Computed properties of CsRb2MnO4 (I-42m)

The starting structure is a calculated one, made by putting other elements into a structure from the Materials Project or the Crystallography Open Database and relaxing it with the learned potential PET-OMat.

Method
Our DFT code relaxed the cell in HSE06, with our DFT code's soft PAW datasets, plane waves to 420 eV, Gaussian smearing of 0.02 eV. A copy was also relaxed with r2SCAN (our DFT code).

Computing times, on virtual CPUs of a shared AMD EPYC server
Method | k-points | One run
HSE06 (our DFT code) | 5×5×5 | 98 s on 4 CPUs
HSE06 (VASP) | 3×3×3 | not given
r2SCAN (our DFT code) | 5×5×5 | 89 s on 1 CPU
LAK (VASP) | 5×5×5 | not given
rMS-RPBEl (VASP) | 5×5×5 | not given
ωB97X (VASP) | 3×3×3 | not given
One run is the wall time to compute the 8-atom cell from scratch, at fixed geometry with those k-points, plus any analysis of its bands, orbitals and charges, which differs between methods. Semilocal runs correct the energies, forces and stresses of HSE06 (VASP) for a coarse k-mesh, and a single run's time leaves them out.

A machine-learned potential finds that this structure, once disturbed, distorts and gains at least 25 meV per atom. The formation energy's elemental references include antiferromagnetic fcc Mn. Bulk CsRb2MnO4 was computed with parallel spins. At its relaxed geometry under PBEsol, the lower of two antiparallel starts ends within 15 meV per magnetic atom, so the true order is left open.

Structure
The crystal is tetragonal (I-42m). Its primitive cell in fractional coordinates:
a, b, c = 6.127, 6.127, 6.127 Å; α, β, γ = 113.34°, 113.34°, 101.99°
O 0.5206 0.5206 0.2909
O 0.4794 0.7702 0
O 0.2298 0.2298 0.7091
O 0.7702 0.4794 0
Mn 0.5 0.5 0
Rb 0.75 0.25 0.5
Rb 0.25 0.75 0.5
Cs 0 0 0

Properties
Property | HSE06 | r2SCAN
Band gap (eV) | 3.76 | 2.04
Formation energy (eV/atom) | −1.527 | −1.834
Spin moment per atom (μB) | 0.25 | 0.25
Volume per atom (Å³) | 21.85 | 21.51

ωB97X typically makes a semiconductor's gap 4.2 eV too wide. The hybrid ωB97X in the program VASP disagrees on the band gap, giving 8.85 eV. rMS-RPBEl in the program VASP disagrees on the volume per atom, giving 23.72 Å³. PBEsol+DMFT in the program w2dynamics has no result, as its self-consistent loop didn't settle.

Stability
At 0 K, the machine-learned potential PET-OMat-S finds it unstable, with imaginary vibration at the zone centre (down to 43i cm⁻¹).